Crystal record: Tm2Fe12P7 (P-6)

The starting structure is Materials Project mp-1190707.

VASP relaxed the atoms and the lattice in PBE, with PBE PAW potentials (P, Fe_pv, Tm_3), a 520 eV cutoff, Gaussian smearing of 0.1 eV and 4×4×7 k-points along the computed cell's own vectors. The spins are collinear and spin–orbit coupling is left out, so no moment has an orbital part. An atom's moment is the part within a sphere round it, so the atoms' moments needn't add up to the cell's. In a test, such moments on V to Ni lay typically 0.2 to 0.4 μB from measured ordered moments. In a test, a search of spin orders like the one below ended with antiparallel spins for three in four known antiferromagnets, and with parallel ones for seven in eight ferromagnets.

Computing times, on virtual CPUs of a shared Intel Xeon server
Method | k-points | Work | Runs | Total CPU time
PBE (VASP) | 4×4×7 | 1 cell of 21 atoms, relaxed | 4 | 14 h
A total includes any relaxation, mostly from another method's geometry, and further runs for band edges, spin states, other properties or references, whose cells and meshes can differ.

The 4f electrons of Tm are frozen in the core, as in Tm³⁺, so no computed moment includes theirs. By Hund's rules the free ion has 7 μB, from spin and orbit together, and a crystal's field can lower that. The PBE formation energy is against the pure elements, each relaxed by the same method, and has no fitted corrections. In a test on known compounds, such values lay typically 0.05 eV per atom from measured enthalpies, and over 0.18 in one case of ten. It doesn't show whether the crystal is stable against other compounds.

The crystal is hexagonal, P-6 (No. 174), with a = 8.921 Å, c = 3.627 Å. These and the sites are of the conventional cell, and the computed one has 21 atoms.

Element | Site | Position | Spin moment in PBE, without the 4f electrons of Tm (μB)
P | 3j | 0.4484, 0.0786, 0 | −0.01
P | 3k | 0.2199, 0.2641, 1/2 | −0.01
P | 1c | 1/3, 2/3, 0 | 0.00
Fe | 3j | 0.3890, 0.2954, 0 | 0.47
Fe | 3j | 0.1771, 0.3914, 0 | 0.46
Fe | 3k | 0.2850, 0.0511, 1/2 | 0.60
Fe | 3k | 0.1183, 0.5713, 1/2 | −1.33
Tm | 1a | 0, 0, 0 | −0.01
Tm | 1f | 2/3, 1/3, 1/2 | −0.02

Net spin moment of the 21-atom cell, without the 4f electrons of Tm: PBE gives 0.71 μB
Formation energy: PBE gives −0.741 eV/atom
Volume: PBE gives 11.91 Å³ per atom

In PBE the state given has antiparallel spins that don't cancel, and no gap or one of under 0.1 eV. Its spins started with sizes of 3 μB on Fe. The crystal was first relaxed from a start with parallel spins, and two other patterns of signs were then tried at that geometry. The first state is the one given. The nearest other had antiparallel spins that don't cancel, with a net moment of 0.38 μB for this cell, and lay 7 meV per atom of Fe above it. So small a difference leaves the true order open. The relaxation kept the symmetry of the atoms and their starting spins. Any distortions of under 0.02 Å were then averaged out.